Relaxed structures: MgAg2TiSe4

Shear strain was applied to MgAg2TiSe4 between [110] and [001]. The strain is the decrease of the right angle between them, in hundredths of a radian. Only the atoms relaxed in the strained cells.

MgAg2TiSe4 (I-4), relaxed in LDA (CP2K):
{"group": "I-4", "cell": {"a": 5.876, "c": 11.459}, "sites": [["Ag", "2a", 0, 0, 0], ["Ag", "2d", 0, 0.5, 0.75], ["Mg", "2b", 0, 0, 0.5], ["Se", "8g", 0.2338, 0.2643, 0.3687], ["Ti", "2c", 0, 0.5, 0.25]]}

MgAg2TiSe4 (I-4), +0.75% shear strain between [110] and [001], relaxed in PBEsol (our DFT code):
8
Lattice="0.0216 5.7659 -4.1864 0.0216 5.7659 4.1864 4.1647 -5.7502 0" pbc="T T T"
Se 4.07 1.526 -2.073
Ti 2.104 2.891 -2.097
Se 2.09 4.261 -0.132
Mg 4.18 0.016 0.001
Ag 4.192 5.782 0
Se 2.109 -1.497 0.132
Ag 2.105 2.891 2.096
Se 0.169 7.274 2.073

MgAg2TiSe4 (I-4), +0.75% shear strain between [110] and [001], relaxed in r2SCAN (our DFT code):
8
Lattice="0.022 5.7655 -4.2528 0.022 5.7655 4.2528 4.2308 -5.7498 0" pbc="T T T"
Se 4.109 1.518 -2.078
Ti 2.138 2.89 -2.129
Se 2.095 4.263 -0.157
Mg 4.249 0.015 0.001
Ag 4.258 5.782 -0.006
Se 2.172 -1.49 0.161
Ag 2.135 2.891 2.134
Se 0.196 7.272 2.074

MgAg2TiSe4 (I-4), +0.75% shear strain between [110] and [001], relaxed in LDA (CP2K):
8
Lattice="0.0215 5.7293 -4.1551 0.0215 5.7293 4.1551 4.1336 -5.7137 0" pbc="T T T"
Se 4.042 1.519 -2.072
Ti 2.088 2.873 -2.082
Se 2.087 4.224 -0.125
Mg 0.021 5.731 0.001
Ag 4.159 5.743 -0.004
Se 2.083 -1.489 0.128
Ag 2.085 2.872 2.086
Se 0.163 7.235 2.069

MgAg2TiSe4 (I-4), +1.5% shear strain between [110] and [001], relaxed in PBEsol (our DFT code):
8
Lattice="0.0432 5.7659 -4.1864 0.0432 5.7659 4.1864 4.1431 -5.7345 0" pbc="T T T"
Se 4.087 1.544 -2.073
Ti 2.115 2.899 -2.101
Se 2.106 4.263 -0.133
Mg 4.173 0.032 0.001
Ag 4.195 5.798 0.001
Se 2.103 -1.484 0.131
Ag 2.118 2.898 2.101
Se 0.208 7.271 2.073

MgAg2TiSe4 (I-4), +1.5% shear strain between [110] and [001], relaxed in r2SCAN (our DFT code):
8
Lattice="0.0439 5.7655 -4.2528 0.0439 5.7655 4.2528 4.2088 -5.7341 0" pbc="T T T"
Se 4.124 1.532 -2.08
Ti 2.15 2.898 -2.132
Se 2.113 4.264 -0.155
Mg 4.244 0.03 0.001
Ag 4.264 5.799 -0.011
Se 2.167 -1.476 0.163
Ag 2.144 2.898 2.142
Se 0.233 7.274 2.071

MgAg2TiSe4 (I-4), +1.5% shear strain between [110] and [001], relaxed in LDA (CP2K):
8
Lattice="0.0429 5.7293 -4.1551 0.0429 5.7293 4.1551 4.1122 -5.6981 0" pbc="T T T"
Se 4.058 1.536 -2.072
Ti 2.098 2.88 -2.087
Se 2.105 4.223 -0.124
Mg 4.153 0.031 -0.001
Ag 4.161 5.761 -0.005
Se 2.078 -1.472 0.129
Ag 2.096 2.88 2.094
Se 0.199 7.233 2.066

MgAg2TiSe4 (I-4), +2.25% shear strain between [110] and [001], relaxed in PBEsol (our DFT code):
8
Lattice="0.0649 5.7659 -4.1864 0.0649 5.7659 4.1864 4.1215 -5.7188 0" pbc="T T T"
Se 4.101 1.559 -2.072
Ti 2.125 2.906 -2.104
Se 2.124 4.269 -0.134
Mg 4.166 0.048 0.003
Ag 4.204 5.814 0.001
Se 2.099 -1.474 0.13
Ag 2.128 2.906 2.101
Se 0.245 7.271 2.074

MgAg2TiSe4 (I-4), +2.25% shear strain between [110] and [001], relaxed in r2SCAN (our DFT code):
8
Lattice="0.0659 5.7655 -4.2528 0.0659 5.7655 4.2528 4.1869 -5.7184 0" pbc="T T T"
Se 4.138 1.546 -2.083
Ti 2.162 2.907 -2.134
Se 2.131 4.267 -0.154
Mg 4.24 0.048 0.003
Ag 4.271 5.813 -0.016
Se 2.165 -1.463 0.164
Ag 2.151 2.905 2.149
Se 0.27 7.275 2.071

MgAg2TiSe4 (I-4), +2.25% shear strain between [110] and [001], relaxed in LDA (CP2K):
8
Lattice="0.0644 5.7293 -4.1551 0.0644 5.7293 4.1551 4.0907 -5.6825 0" pbc="T T T"
Se 4.075 1.556 -2.071
Ti 2.108 2.888 -2.092
Se 2.12 4.228 -0.127
Mg 4.144 0.048 0
Ag 4.165 5.777 0
Se 2.071 -1.461 0.127
Ag 2.112 2.887 2.094
Se 0.238 7.229 2.069
